Relaxed structures: CuInO2

In CuInO2, every Cu atom was replaced by Li, Ag, Au or Hg. Each began in the structure of CuInO2, and the atoms and the lattice relaxed within its symmetry.

LiInO2 (P63/mmc), unstable to distortion according to a learned potential, relaxed in PBEsol (VASP):
{"group": "P6_3/mmc", "cell": {"a": 3.287, "c": 11.54}, "sites": [["In", "2a", 0, 0, 0], ["Li", "2c", "1/3", "2/3", 0.25], ["O", "4f", "1/3", "2/3", 0.0962]]}

LiInO2 (P63/mmc), unstable to distortion according to a learned potential, relaxed in LDA (Quantum ESPRESSO):
{"group": "P6_3/mmc", "cell": {"a": 3.248, "c": 11.368}, "sites": [["In", "2a", 0, 0, 0], ["Li", "2c", "1/3", "2/3", 0.25], ["O", "4f", "1/3", "2/3", 0.0962]]}

AuInO2 (P63/mmc), relaxed in PBEsol (VASP):
{"group": "P6_3/mmc", "cell": {"a": 3.314, "c": 12.34}, "sites": [["Au", "2c", "1/3", "2/3", 0.25], ["In", "2a", 0, 0, 0], ["O", "4f", "1/3", "2/3", 0.085]]}

HgInO2 (P63/mmc), unstable to distortion according to a learned potential, relaxed in PBEsol (VASP):
{"group": "P6_3/mmc", "cell": {"a": 3.287, "c": 13.536}, "sites": [["Hg", "2c", "1/3", "2/3", 0.25], ["In", "2a", 0, 0, 0], ["O", "4f", "1/3", "2/3", 0.0804]]}
